Orthorhombic CoPt from first principles

CoPt was built from CoNi (Pnma) by replacing Ni by Rh, then replacing Rh by Pt.

Method
r2SCAN: meta-GGA DFT (our DFT code), gave the structure
HSE06: hybrid DFT (our DFT code), relaxed for itself
PBEsol: plane-wave DFT (our DFT code), relaxed for itself
MACE-MPA-0: machine-learned potential, relaxed for itself

Computing times, on virtual CPUs of a shared AMD EPYC server
Method | k-points | One run
r2SCAN (our DFT code) | 9×9×7 | 2.5 min on 1 CPU
PBEsol (our DFT code) | 9×9×7 | 1.7 min on 1 CPU
r2SCAN+SOC (VASP) | 9×9×7 | not given
r2SCAN+rVV10 (our DFT code) | 9×9×7 | 73 s on 2 CPUs
MS-B86bl (VASP) | 9×9×7 | not given
HSE06 (our DFT code) | 7×7×6 | 84 s on 12 CPUs
MACE-MPA-0 | n/a | under 1 s on 1 CPU
PBEsol+DMFT (w2dynamics) | 8×8×6 | not given
One run is the wall time to compute the 8-atom cell from scratch, at fixed geometry with those k-points, plus any analysis of its bands, orbitals and charges, which differs between methods. DMFT's k-points and times are for primitive cells, which can have fewer atoms, and one run covers its bands and all the iterations of its loop.

r2SCAN tends to overstate a metal's moments. HSE06 tends to make a metal's bands too wide and its moments too large, so a GGA is often nearer to measurement. The density of states is a broadened average over interpolated bands, and can be 20% or more from the value at the Fermi level itself. Bulk CoPt was computed with parallel spins. At its relaxed geometry under PBEsol, the lower of two antiparallel starts ends about 135 meV per magnetic atom higher, and no other order was tried.

Properties
Formation energy (eV/atom): r2SCAN gives −0.122, PBEsol gives −0.050, MACE-MPA-0 gives −0.058
Spin moment per atom (μB): r2SCAN gives 1.22, HSE06 gives 1.29, PBEsol gives 1.15
Volume per atom (Å³): r2SCAN gives 13.35, HSE06 gives 14.17, PBEsol gives 12.97, MACE-MPA-0 gives 13.52
Bulk modulus (GPa): r2SCAN gives 233, HSE06 gives 168, PBEsol gives 252, MACE-MPA-0 gives 231
Density of states at E_F (states/eV per atom): r2SCAN gives 0.63, HSE06 gives 0.37, PBEsol gives 0.95
Shear modulus (GPa): r2SCAN gives 76, PBEsol gives 91, MACE-MPA-0 gives 84
Debye temperature from elasticity (K): r2SCAN gives 310, PBEsol gives 337, MACE-MPA-0 gives 325

It has no band gap in r2SCAN, and the states at the Fermi level are mainly Co d and Pt d. It has none in HSE06 either. Dynamical mean-field theory (PBEsol+DMFT in w2dynamics; U = 7.3 eV and J = 0.88 eV on Co d) describes the paramagnet at 600 K. Such results depend on U and J. The paramagnet is a metal whose quasiparticles are damped, so its mass enhancement is rough. It has a mass enhancement of 2.6 and unscreened d moments of up to 1.3 μB.

Stability
At 0 K, PBEsol finds no imaginary vibration at the zone centre.

Structure
Orthorhombic, Pnma (No. 62), with a = 4.634 Å, b = 4.295 Å, c = 5.365 Å
Co 4c (0.072, 1/4, 0.875)
Pt 4c (0.092, 1/4, 0.374)